MnFeP2 (Cc)

This crystal was modelled from MnFeP2 (Pmn21; itself made from MnP by substitution) by rearranging the Mn and Fe atoms into a pattern of space group Cc.

How was it computed?
We optimised the atoms and lattice with plane-wave PBEsol, keeping the symmetry. For comparison we relaxed it with the machine-learned potential PET-OMat-S.

Computing times, on virtual CPUs of a shared Intel Xeon (Granite Rapids) server
Method | k-points | One run
PBEsol | 6×6×6 | 95 s on 16 CPUs
r2SCAN | 6×6×6 | 6.3 min on 4 CPUs
PET-OMat-S | n/a | under 1 s on 1 CPU
One run is the wall time to compute the 16-atom cell from scratch, at fixed geometry with those k-points, plus any analysis of its bands, orbitals and charges, which differs between methods.

The formation energy's elemental references include antiferromagnetic fcc Mn and orthorhombic P. The spins were started parallel, and another order may lie lower.

What does the calculation predict?
Property | Method and value
Formation energy (eV/atom) | PBEsol gives −0.745, PET-OMat-S gives −0.638
Spin moment per atom (μB) | PBEsol gives 0.40
Volume per atom (Å³) | PBEsol gives 11.18, PET-OMat-S gives 11.65
Bulk modulus (GPa) | PET-OMat-S gives 173

It has no band gap in PBEsol, and the states at the Fermi level are mainly Mn d and Fe d.

What is known of its stability?
At 0 K, PET-OMat-S finds no imaginary vibration at the zone centre. In PBEsol another ordering, of space group Pmn21, lies 12 meV/atom lower.

Where are the atoms?
The crystal is monoclinic (Cc). Its primitive cell in extended XYZ format, in Å:
16
Lattice="6.0862 0 0.0044 3.0431 -5.1227 0.0022 3.0385 0 -5.7349" pbc="T T T"
P 7.602 -4.798 -0.381
P 4.563 -4.809 -0.383
P 6.07 -2.867 -5.358
P 9.144 -2.894 -5.329
P 7.625 -2.229 -2.461
P 4.551 -2.255 -2.491
P 6.082 -0.314 -3.25
P 3.035 -0.325 -3.252
Mn 7.576 -3.85 -3.99
Mn 6.057 -1.273 -1.123
Mn 6.099 -3.812 -1.731
Mn 7.619 -1.311 -4.599
Fe 4.585 -3.86 -4.01
Fe 3.066 -1.262 -1.142
Fe 9.117 -3.831 -1.724
Fe 4.55 -1.292 -4.596